Monoclinic Co2PdCu2 from first principles

Co2PdCu2 was modelled from Co2PdNi2 (C2/m; itself made from Ni by substitution) by replacing Ni by Cu.

Method
PBEsol: plane-wave DFT (VASP), gave the structure
PET-OMat-S: machine-learned potential, relaxed for itself
r2SCAN: meta-GGA DFT (VASP), at the PBEsol geometry

Computing times, on virtual CPUs of a shared Intel Xeon server
Method | k-points | One run
PBEsol (VASP) | 14×14×14 | not given
r2SCAN (VASP) | 14×14×14 | not given
PET-OMat-S | n/a | under 1 s on 1 CPU
PBEsol+DMFT (w2dynamics) | 14×14×14 | 12 min on 16 CPUs
One run is the wall time to compute the 5-atom cell from scratch, at fixed geometry with those k-points, plus any analysis of its bands, orbitals and charges, which differs between methods. DMFT's k-points and times are for primitive cells, which can have fewer atoms, and one run covers its bands and all the iterations of its loop.

The density of states is a broadened average over interpolated bands, and can be 20% or more from the value at the Fermi level itself. Bulk Co2PdCu2 was computed with parallel spins. At its relaxed geometry under PBEsol, one antiparallel start ends about 225 meV per magnetic atom higher, and no other order was tried.

Structure
The crystal is monoclinic (C2/m). Its primitive cell in fractional coordinates:
a, b, c = 2.568, 4.378, 5.694 Å; α, β, γ = 75.65°, 103.03°, 107.06°
Co 0.392 0.197 0.5871
Co 0.608 0.803 0.4129
Cu 0.1923 0.5941 0.7904
Cu 0.8077 0.4059 0.2096
Pd 0 0 0

Properties
Property | PBEsol | PET-OMat-S | r2SCAN
Formation energy (eV/atom) | 0.083 | 0.072 | n/a
Spin moment per atom (μB) | 0.68 | n/a | 0.76
Volume per atom (Å³) | 11.70 | 12.22 | n/a
Bulk modulus (GPa) | n/a | 164 | n/a
Density of states at E_F (states/eV per atom) | 0.80 | n/a | 0.65

It has no band gap in PBEsol, and the states at the Fermi level are mainly Co d. Dynamical mean-field theory (PBEsol+DMFT in w2dynamics; U = 7.3 eV and J = 0.88 eV on Co d; U = 5.1 eV and J = 0.7 eV on Pd d) describes the paramagnet at 600 K. Such results depend on U and J. The paramagnet is a metal whose quasiparticles are damped, so its mass enhancement is rough. It has a mass enhancement of 3.2 and unscreened d moments of up to 1.2 μB.

Stability
At 0 K, PET-OMat-S finds no imaginary vibration in a supercell of 80 atoms. In PBEsol it is unstable against its elements.